Relaxed structures: Ni3Al

One point defect at a time was put into Ni3Al: Al vacancy; Ni vacancy; Al-on-Ni antisite. The perfect cell has 24 atoms. Its lattice was held, and the atoms relaxed.

Ni3Al (P63/mmc), spin-polarized, relaxed in r2SCAN:
{"group": "P6_3/mmc", "cell": {"a": 5.01, "c": 4.04}, "sites": [["Al", "2c", "1/3", "2/3", 0.25], ["Ni", "6h", 0.1643, 0.3287, 0.75]]}

A neutral Al vacancy in Ni3Al (P63/mmc), 24-atom cell, spin-polarized, relaxed in r2SCAN:
{"group": "R32", "cell": {"a": 8.678, "c": 12.12}, "sites": [["Al", "6c", 0, 0, 0.1656], ["Al", "9d", 0, 0.3332, 0], ["Ni", "9d", 0, 0.8294, 0], ["Ni", "9e", 0, 0.5028, 0.5], ["Ni", "18f", 0.0007, 0.835, 0.335], ["Ni", "18f", 0.0047, 0.5053, 0.1662]]}

A neutral Al vacancy in Ni3Al (P63/mmc), 24-atom cell, spin-polarized, relaxed in PBEsol:
{"group": "R32", "cell": {"a": 8.668, "c": 12.077}, "sites": [["Al", "6c", 0, 0, 0.1658], ["Al", "9d", 0, 0.3333, 0], ["Ni", "9d", 0, 0.8294, 0], ["Ni", "9e", 0, 0.5028, 0.5], ["Ni", "18f", 0.0007, 0.8352, 0.3356], ["Ni", "18f", 0.0042, 0.505, 0.1662]]}

A neutral Ni vacancy in Ni3Al (P63/mmc), 24-atom cell, spin-polarized, relaxed in r2SCAN:
23
Lattice="-2.5052 -4.3391 4.0399 5.0104 0 4.0399 -2.5052 4.3391 4.0399" pbc="T T T"
Ni -1.238 -0.704 3.039
Ni 1.233 -0.71 3.045
Ni 0.011 1.427 3.034
Ni -1.288 -3.65 5.05
Al -2.457 -1.457 5.047
Ni 1.23 0.697 5.042
Ni 3.768 0.717 5.038
Al 0 2.898 5.05
Al 2.457 -1.457 5.053
Ni -1.23 0.697 5.058
Ni -2.529 2.896 5.069
Al 0.005 -2.858 6.997
Ni 2.505 -2.896 7.07
Ni -3.77 -0.711 7.067
Ni -1.233 -0.71 7.054
Ni 1.238 -0.704 7.06
Ni -0.011 1.427 7.066
Al -2.51 1.482 7.142
Al 2.505 1.454 7.07
Ni 1.265 3.628 7.073
Ni 0.024 -1.443 9.07
Ni -1.218 0.689 9.09
Ni 1.242 0.717 9.101

A neutral Ni vacancy in Ni3Al (P63/mmc), 24-atom cell, spin-polarized, relaxed in PBEsol:
23
Lattice="-2.5023 -4.3341 4.0258 5.0046 0 4.0258 -2.5023 4.3341 4.0258" pbc="T T T"
Ni -1.235 -0.702 3.03
Ni 1.233 -0.707 3.035
Ni 0.01 1.423 3.022
Ni -1.289 -3.647 5.032
Al -2.455 -1.455 5.029
Al 2.455 -1.455 5.036
Ni -1.227 0.698 5.041
Ni 1.227 0.698 5.024
Ni 3.76 0.713 5.021
Al 0 2.891 5.032
Ni -2.525 2.889 5.051
Ni 2.502 -2.894 7.045
Al 0.005 -2.849 6.97
Ni -3.767 -0.709 7.042
Ni -1.233 -0.707 7.03
Ni 1.235 -0.702 7.034
Ni -0.01 1.423 7.042
Al 2.502 1.452 7.045
Ni 1.265 3.625 7.049
Al -2.507 1.485 7.12
Ni 0.023 -1.445 9.039
Ni -1.213 0.687 9.058
Ni 1.244 0.713 9.069

A neutral Al-on-Ni antisite in Ni3Al (P63/mmc), 24-atom cell, spin-polarized, relaxed in r2SCAN:
24
Lattice="-2.5052 -4.3391 4.0399 5.0104 0 4.0399 -2.5052 4.3391 4.0399" pbc="T T T"
Ni 1.245 -0.749 3.04
Ni 0.004 1.402 3.046
Ni -1.246 -0.751 3.054
Al 2.62 -1.443 5.034
Al 0 -1.339 5.05
Ni -1.256 0.719 5.035
Ni -2.479 2.932 5.049
Al 0 2.907 5.05
Ni -1.248 -3.547 5.057
Al -2.62 -1.443 5.066
Ni 1.256 0.719 5.065
Ni 3.797 0.711 5.071
Ni 1.246 -0.751 7.046
Al -2.514 1.388 6.986
Ni 2.505 -2.917 7.07
Ni -3.781 -0.71 7.087
Ni -1.245 -0.749 7.06
Ni -0.004 1.402 7.054
Al 2.505 1.446 7.07
Ni 1.276 3.629 7.053
Al 0.009 -2.951 7.154
Ni -0.027 -1.407 9.091
Ni 1.213 0.711 9.068
Ni -1.257 0.792 9.082

A neutral Al-on-Ni antisite in Ni3Al (P63/mmc), 24-atom cell, spin-polarized, relaxed in PBEsol:
24
Lattice="-2.5023 -4.3341 4.0258 5.0046 0 4.0258 -2.5023 4.3341 4.0258" pbc="T T T"
Ni -1.244 -0.749 3.042
Ni 1.244 -0.748 3.029
Ni 0.005 1.4 3.036
Ni -1.246 -3.545 5.04
Al -2.618 -1.444 5.048
Al 2.618 -1.444 5.016
Al 0 -1.332 5.032
Ni -1.256 0.719 5.016
Ni 1.256 0.719 5.048
Ni -2.475 2.929 5.032
Al 0 2.902 5.032
Ni 3.794 0.709 5.055
Ni 2.502 -2.913 7.045
Ni -1.244 -0.748 7.036
Ni 1.244 -0.749 7.022
Al -2.511 1.386 6.961
Ni -0.005 1.4 7.029
Al 2.502 1.446 7.045
Ni 1.275 3.625 7.028
Al 0.009 -2.948 7.129
Ni -3.777 -0.709 7.062
Ni 1.211 0.709 9.036
Ni -0.027 -1.405 9.058
Ni -1.256 0.789 9.05
